Monoclinic K4Sn2BiSb3 from first principles

This crystal was modelled from K2SnSb2 (Ibam) by replacing 25% of the Sb by Bi in an ordered pattern.

How was it computed?
VASP relaxed the cell in HSE06, with PBE PAW potentials (K_sv, Sn_d, Sb_GW, Bi_d), a 450 eV cutoff, Gaussian smearing of 0.02 eV, 25% exact exchange screened at 0.2 1/Å, and energies, forces and stresses corrected to twice the k-points along each axis by r2SCAN's change. A copy was also relaxed with r2SCAN (VASP).

Computing times, on virtual CPUs of a shared Intel Xeon server
Method | k-points | One run
HSE06 (VASP) | 2×2×2 | 4.3 min on 12 CPUs
r2SCAN (VASP) | 5×5×5 | 4.2 min on 8 CPUs
rSCAN (VASP) | 5×5×5 | 11 min on 4 CPUs
PBE0 (VASP) | 2×2×2 | 5 min on 8 CPUs
One run is the wall time to compute the 10-atom cell from scratch, at fixed geometry with those k-points, plus any analysis of its bands, orbitals and charges, which differs between methods. Semilocal runs correct the energies, forces and stresses of HSE06 (VASP) and PBE0 (VASP) for a coarse k-mesh, and a single run's time leaves them out.

Spin-orbit coupling is left out of the properties listed below, though the crystal holds Bi and Sb. The HSE06 k-mesh is coarse, which can put its gap about 0.05 eV off.

Where are the atoms?
data_K4Sn2BiSb3
_symmetry_space_group_name_H-M 'Cm'
_symmetry_Int_Tables_number 8
_cell_length_a 16.308
_cell_length_b 7.549
_cell_length_c 7.582
_cell_angle_alpha 90
_cell_angle_beta 117.53
_cell_angle_gamma 90
loop_
_atom_site_label
_atom_site_fract_x
_atom_site_fract_y
_atom_site_fract_z
K1 0.8668 0 0.2059
K2 0.1382 0 0.8061
K3 0.6383 0 0.4623
K4 0.3594 0 0.5283
Sn1 0.4989 0.251 0.9991
Bi1 0.6151 0 0.9248
Sb1 0.3884 0 0.0723
Sb2 0.8869 0 0.7072
Sb3 0.1093 0 0.295

What does the calculation predict?
Property | Method and value
Band gap (eV) | HSE06 gives 1.07, r2SCAN gives 0.66
Formation energy (eV/atom) | HSE06 gives −0.380, r2SCAN gives −0.437
Volume per atom (Å³) | HSE06 gives 41.39, r2SCAN gives 41.10

In HSE06 the valence edge is mainly Sb p and Bi p; the conduction edge is mainly Sb p and Sn s. PBE0 typically makes a semiconductor's gap 0.5 eV too wide. The hybrid PBE0 in the program VASP disagrees on the band gap, giving 1.69 eV. PBEsol in the program VASP disagrees on the band gap, giving 0.39 eV.

What is known of its stability?
At 0 K, the machine-learned potential PET-OMAD-S finds no imaginary vibration in a supercell of 80 atoms.